Computed properties of Hf3TiS4Se4 (P-3m1)

The starting structure is that of HfSe2 (P-3m1), with 1/4 of the Hf replaced by Ti and 1/2 of the Se replaced by S in one ordered arrangement.

Method
Structure relaxed by r2SCAN+D3(BJ) in the program VASP. Also run on that structure: the hybrid HSE06+D3(BJ) (VASP) and TASK (VASP). Relaxed separately: rev-vdW-DF2 (VASP).

Computing times, on virtual CPUs of a shared Intel Xeon server
Method | k-points | One run
r2SCAN+D3(BJ) (VASP) | 10×10×1 | not given
r2SCAN+D3(BJ) (GPAW) | 10×10×1 | 1.7 min on 8 CPUs
rev-vdW-DF2 (VASP) | 10×10×1 | not given
TASK (VASP) | 10×10×1 | not given
HSE06+D3(BJ) (VASP) | 6×6×1 | not given
One run is the wall time to compute the 12-atom cell from scratch, at fixed geometry with those k-points, plus any analysis of its bands, orbitals and charges, which differs between methods.

The formation energy's elemental references include the S8 molecule. TASK is a meta-GGA for band gaps, whose exchange depends strongly on the kinetic energy density, with LDA correlation. The density of states is a broadened average over interpolated bands, and can be 20% or more from the value at the Fermi level itself.

Structure
{"space_group": "P-3m1 (No. 164)", "abc_angstrom": [3.635, 3.635, 23.986], "angles": [90, 90, 120], "sites": [["S", "2d", 0.6667, 0.3333, 0.1934], ["S", "2d", 0.3333, 0.6667, 0.3123], ["Ti", "1b", 0, 0, 0.5], ["Se", "2d", 0.3333, 0.6667, 0.0667], ["Se", "2d", 0.6667, 0.3333, 0.4382], ["Hf", "1a", 0, 0, 0], ["Hf", "2c", 0, 0, 0.2529]]}

Properties
Property | Method and value
Band gap (eV) | r2SCAN+D3(BJ) gives 0.12, HSE06+D3(BJ) gives 0.50, rev-vdW-DF2 gives 0.00, TASK gives 0.37
Formation energy (eV/atom) | r2SCAN+D3(BJ) gives −1.656, rev-vdW-DF2 gives −1.480
Volume per atom (Å³) | r2SCAN+D3(BJ) gives 22.87, rev-vdW-DF2 gives 22.61
Density of states within 0.4 eV of E_F (states/eV per atom) | rev-vdW-DF2 gives 0.19